Orthorhombic BaCaCu2Si2 from first principles

BaCaCu2Si2 was derived from BaCaAu2Si2 (Pmm2; itself made from BaSi2 by substitution) by replacing Au by Cu.

How was it computed?
The geometry is from PBEsol (GPAW, 550 eV cutoff) under symmetry constraints. Values from the machine-learned potential PET-MAD-S 1.6 follow a separate relaxation.

Computing times, on virtual CPUs of a shared server
Method | k-points | One run
PBEsol (GPAW) | 10×9×6 | 2.4 min on 4 CPUs
PET-MAD-S 1.6 | n/a | under 1 s on 1 CPU
One run is the wall time to compute the 6-atom cell from scratch, at fixed geometry with those k-points, plus any analysis of its bands, orbitals and charges, which differs between methods.

The density of states is a broadened average over interpolated bands, and can be 20% or more from the value at the Fermi level itself.

Where are the atoms?
Orthorhombic, Pmm2 (No. 25), with a = 4.041 Å, b = 4.633 Å, c = 7.123 Å
Si 1d (1/2, 1/2, 0.842), 1b (0, 1/2, 0.322)
Ca 1a (0, 0, 0.004)
Ba 1c (1/2, 0, 0.500)
Cu 1b (0, 1/2, 0.671), 1d (1/2, 1/2, 0.162)

What is known of its stability?
At 0 K, PET-MAD-S 1.6 finds no imaginary vibration in a supercell of 24 atoms.

What does the calculation predict?
Formation energy (eV/atom): PBEsol gives −0.304, PET-MAD-S 1.6 gives −0.344
Volume per atom (Å³): PBEsol gives 22.23, PET-MAD-S 1.6 gives 22.76
Bulk modulus (GPa): PET-MAD-S 1.6 gives 58
Density of states at E_F (states/eV per atom): PBEsol gives 0.58

It has no band gap in PBEsol, and the states at the Fermi level are mainly Si p and Cu d.